Computed properties of Y2ScCu2AgO6 (C2)

Y2ScCu2AgO6 was built from ScCuO2 (R-3m) by replacing 66.7% of the Sc by Y in an ordered pattern, then replacing 33.3% of the Cu by Ag in an ordered pattern.

How was it computed?
Structure relaxed by r2SCAN in our DFT code. Also run on that structure: the hybrid HSE06 (our DFT code). Relaxed separately: PBEsol (our DFT code).

Computing times, on virtual CPUs of a shared AMD EPYC server
Method | k-points | One run
r2SCAN (our DFT code) | 5×5×4 | 1.8 min on 1 CPU
PBEsol (our DFT code) | 5×5×4 | 65 s on 1 CPU
r2SCAN (our DFT code, second run) | 5×5×4 | 93 s on 2 CPUs
mTASK (VASP) | 5×5×4 | not given
B1WC (VASP) | 3×3×3 | not given
HSE06 (our DFT code) | 3×3×3 | 80 s on 1 CPU
One run is the wall time to compute the 12-atom cell from scratch, at fixed geometry with those k-points, plus any analysis of its bands, orbitals and charges, which differs between methods.

What does the calculation predict?
Band gap (eV): r2SCAN gives 2.69, HSE06 gives 3.76, PBEsol gives 2.50
Formation energy (eV/atom): r2SCAN gives −2.540, PBEsol gives −2.356
Volume per atom (Å³): r2SCAN gives 14.80, PBEsol gives 14.55
Mean static permittivity: r2SCAN gives 11.5
Bulk modulus (GPa): PBEsol gives 129
Harmonic-mean electron mass (m_e): r2SCAN gives 0.736

In r2SCAN the valence edge is mainly Cu d.

What is known of its stability?
At 0 K, r2SCAN finds no imaginary vibration at the zone centre, though PBEsol finds a vibration that is very soft or unstable. Its r2SCAN energy of mixing from Y2ScCu3O6 and Y2ScAg3O6 in the C2/m structure is +15 meV/atom.

Where are the atoms?
The crystal is monoclinic (C2). Its primitive cell in fractional coordinates:
a, b, c = 5.917, 5.94, 6.18 Å; α, β, γ = 108.99°, 80.6°, 120.13°
O 0.9827 0.8827 0.6558
O 0.3545 0.5824 0.6856
O 0.664 0.2135 0.6868
O 0.3545 0.7721 0.3144
O 0.664 0.4505 0.3132
O 0.9827 0.1001 0.3442
Y 0.0023 0.5012 0.5
Y 0.3369 0.1685 0.5
Sc 0.6662 0.8331 0.5
Ag 0.969 0.9845 0
Cu 0.3594 0.6797 0
Cu 0.6637 0.3319 0

Y has 6 O at 2.21 to 2.31 Å; Sc has 6 O at 2.09 to 2.18 Å.